Relaxed structures: In4Ga3AlN8

In In4Ga3AlN8, a fraction x of the In atoms was replaced by Y. Every composition used one cell of 16 atoms with 4 of these sites, and the atoms and the lattice relaxed.

In4Ga3AlN8 (Pm), relaxed in LDA (CP2K):
{"group": "Pm", "cell": {"a": 5.774, "b": 3.318, "c": 10.89, "beta": 90.07}, "sites": [["Al", "1a", 0.336, 0, 0.9948], ["Ga", "1a", 0.337, 0, 0.5045], ["Ga", "1a", 0.6592, 0, 0.7577], ["Ga", "1b", 0.8306, 0.5, 0.9921], ["In", "1a", 0.6645, 0, 0.2415], ["In", "1b", 0.17, 0.5, 0.7538], ["In", "1b", 0.1721, 0.5, 0.2456], ["In", "1b", 0.8285, 0.5, 0.5073], ["N", "1a", 0.3375, 0, 0.3263], ["N", "1a", 0.3512, 0, 0.8251], ["N", "1a", 0.6433, 0, 0.5788], ["N", "1a", 0.6598, 0, 0.0445], ["N", "1b", 0.1744, 0.5, 0.044], ["N", "1b", 0.1857, 0.5, 0.5579], ["N", "1b", 0.8152, 0.5, 0.813], ["N", "1b", 0.8349, 0.5, 0.3131]]}

YIn3Ga3AlN8 (Pm), relaxed in LDA (CP2K):
{"group": "Pm", "cell": {"a": 5.834, "b": 3.349, "c": 10.883, "beta": 90.26}, "sites": [["Al", "1a", 0.3394, 0, 0.9968], ["Ga", "1a", 0.3373, 0, 0.5007], ["Ga", "1a", 0.6567, 0, 0.759], ["Ga", "1b", 0.8248, 0.5, 0.9928], ["In", "1a", 0.6671, 0, 0.2432], ["In", "1b", 0.1716, 0.5, 0.245], ["In", "1b", 0.8299, 0.5, 0.5078], ["N", "1a", 0.3388, 0, 0.3221], ["N", "1a", 0.3564, 0, 0.8285], ["N", "1a", 0.6432, 0, 0.5779], ["N", "1a", 0.6603, 0, 0.0466], ["N", "1b", 0.1733, 0.5, 0.0416], ["N", "1b", 0.1885, 0.5, 0.5535], ["N", "1b", 0.8056, 0.5, 0.8143], ["N", "1b", 0.8367, 0.5, 0.313], ["Y", "1b", 0.1703, 0.5, 0.7572]]}

Y2In2Ga3AlN8 (Pm), relaxed in LDA (CP2K):
{"group": "Pm", "cell": {"a": 5.854, "b": 3.378, "c": 10.963, "beta": 90.1}, "sites": [["Al", "1a", 0.3394, 0, 0.0056], ["Ga", "1a", 0.3341, 0, 0.4973], ["Ga", "1a", 0.6538, 0, 0.2416], ["Ga", "1b", 0.821, 0.5, 0.0117], ["In", "1b", 0.1755, 0.5, 0.7536], ["In", "1b", 0.8321, 0.5, 0.4885], ["N", "1a", 0.3365, 0, 0.6746], ["N", "1a", 0.3526, 0, 0.173], ["N", "1a", 0.6418, 0, 0.4223], ["N", "1a", 0.6596, 0, 0.9597], ["N", "1b", 0.1738, 0.5, 0.9585], ["N", "1b", 0.1895, 0.5, 0.4442], ["N", "1b", 0.8031, 0.5, 0.1891], ["N", "1b", 0.8447, 0.5, 0.6816], ["Y", "1a", 0.6732, 0, 0.7561], ["Y", "1b", 0.1693, 0.5, 0.2426]]}

Y3InGa3AlN8 (Pm), relaxed in LDA (CP2K):
{"group": "Pm", "cell": {"a": 5.917, "b": 3.417, "c": 10.905, "beta": 90.26}, "sites": [["Al", "1a", 0.344, 0, 0.9925], ["Ga", "1a", 0.3297, 0, 0.5079], ["Ga", "1a", 0.6598, 0, 0.7597], ["Ga", "1b", 0.8294, 0.5, 0.99], ["In", "1a", 0.6667, 0, 0.2412], ["N", "1a", 0.3462, 0, 0.329], ["N", "1a", 0.3636, 0, 0.8258], ["N", "1a", 0.6291, 0, 0.5828], ["N", "1a", 0.6634, 0, 0.0436], ["N", "1b", 0.1774, 0.5, 0.5551], ["N", "1b", 0.1785, 0.5, 0.0337], ["N", "1b", 0.811, 0.5, 0.8108], ["N", "1b", 0.8325, 0.5, 0.3082], ["Y", "1b", 0.1784, 0.5, 0.2477], ["Y", "1b", 0.1789, 0.5, 0.762], ["Y", "1b", 0.8115, 0.5, 0.5101]]}

Y4Ga3AlN8 (Pm), relaxed in LDA (CP2K):
{"group": "Pm", "cell": {"a": 6.418, "b": 3.447, "c": 10.324, "beta": 91.21}, "sites": [["Al", "1a", 0.3606, 0, 0.0016], ["Ga", "1a", 0.3321, 0, 0.4889], ["Ga", "1a", 0.642, 0, 0.2566], ["Ga", "1b", 0.7486, 0.5, 0.0269], ["N", "1a", 0.337, 0, 0.6777], ["N", "1a", 0.3719, 0, 0.183], ["N", "1a", 0.6296, 0, 0.4428], ["N", "1a", 0.6553, 0, 0.96], ["N", "1b", 0.1896, 0.5, 0.4353], ["N", "1b", 0.2407, 0.5, 0.9649], ["N", "1b", 0.8022, 0.5, 0.2095], ["N", "1b", 0.8414, 0.5, 0.683], ["Y", "1a", 0.664, 0, 0.7371], ["Y", "1b", 0.1697, 0.5, 0.7466], ["Y", "1b", 0.1763, 0.5, 0.2153], ["Y", "1b", 0.839, 0.5, 0.4706]]}
